Relaxed structures: ZnSe

Films of ZnSe with (11-20) faces were cut to different thicknesses. Each has the bulk's composition, and bare surfaces. The in-plane lattice was held at the bulk's, and all atoms relaxed.

The (11-20) surface of ZnSe (P63mc), 4.0 Å film, relaxed in PBE (VASP):
8
Lattice="6.6554 0 0 0 7.0127 0 0 0 15.0218" pbc="T T F"
Se 5.702 1.133 6.332
Se 2.375 5.88 6.332
Zn 3.456 0.853 7.181
Zn 0.128 6.16 7.181
Zn 0.128 2.654 7.84
Zn 3.456 4.359 7.84
Se 2.375 2.374 8.69
Se 5.702 4.639 8.69

The (11-20) surface of ZnSe (P63mc), 6.1 Å film, relaxed in PBE (VASP):
12
Lattice="6.6554 0 0 0 7.0127 0 0 0 17.0436" pbc="T T F"
Se 5.782 1.288 6.357
Se 2.455 5.725 6.357
Zn 3.499 0.802 6.918
Zn 0.171 6.211 6.918
Se 2.404 2.328 8.522
Zn 6.506 2.267 8.522
Zn 3.178 4.745 8.522
Se 5.732 4.685 8.522
Zn 3.499 0.802 10.125
Zn 0.171 6.211 10.125
Se 5.782 1.288 10.686
Se 2.455 5.725 10.686

The (11-20) surface of ZnSe (P63mc), 8.1 Å film, relaxed in PBE (VASP):
16
Lattice="6.6554 0 0 0 7.0127 0 0 0 19.0653" pbc="T T F"
Se 5.793 1.248 6.334
Se 2.465 5.765 6.334
Zn 3.53 0.8 7.001
Zn 0.202 6.213 7.001
Zn 6.565 2.297 8.409
Zn 3.237 4.715 8.409
Se 2.429 2.339 8.549
Se 5.756 4.674 8.549
Se 5.756 1.167 10.517
Se 2.429 5.845 10.517
Zn 3.237 1.209 10.656
Zn 6.565 5.804 10.656
Zn 0.202 2.706 12.064
Zn 3.53 4.306 12.064
Se 2.465 2.259 12.731
Se 5.793 4.754 12.731
